Relaxed structures: FeCo4

One point defect at a time was put into FeCo4: Fe vacancy; Co vacancy (next to 8 Co and 4 Fe). The perfect cell has 25 atoms. Its lattice was held, and the atoms relaxed.

A neutral Fe vacancy in FeCo4 (I4/mmm), 25-atom cell, spin-polarized, relaxed in PBE (VASP):
{"group": "I4/m", "cell": {"a": 5.577, "c": 17.787}, "sites": [["Co", "4e", 0, 0, 0.1993], ["Co", "4e", 0, 0, 0.4014], ["Co", "16i", 0.0975, 0.298, 0.3002], ["Co", "16i", 0.0992, 0.3, 0.1028], ["Fe", "8h", 0.1258, 0.3098, 0.5]]}

A neutral Co vacancy (next to 8 Co and 4 Fe) in FeCo4 (I4/mmm), 25-atom cell, spin-polarized, relaxed in PBE (VASP):
{"group": "I4", "cell": {"a": 5.577, "c": 17.787}, "sites": [["Co", "2a", 0, 0, 0.199], ["Co", "2a", 0, 0, 0.5999], ["Co", "2a", 0, 0, 0.7978], ["Co", "8c", 0.097, 0.3003, 0.6996], ["Co", "8c", 0.0984, 0.2965, 0.0987], ["Co", "8c", 0.1006, 0.299, 0.2964], ["Co", "8c", 0.1031, 0.3004, 0.5035], ["Fe", "2a", 0, 0, 0.4], ["Fe", "8c", 0.0993, 0.2987, 0.9017]]}
